Relaxed structures: LiBeN

In LiBeN, every Li atom was replaced by K, Cu, Ag or In. Each began in the structure of LiBeN, and the atoms and the lattice relaxed within its symmetry.

InBeN (P21/c), held on the lattice of LiBeN, relaxed in PBEsol:
{"group": "P2_1/c", "cell": {"a": 4.513, "b": 4.709, "c": 5.788, "beta": 125.3}, "sites": [["Be", "4e", 0.078, 0.1137, 0.8981], ["In", "4e", 0.3934, 0.5278, 0.1756], ["N", "4e", 0.0015, 0.215, 0.1382]]}
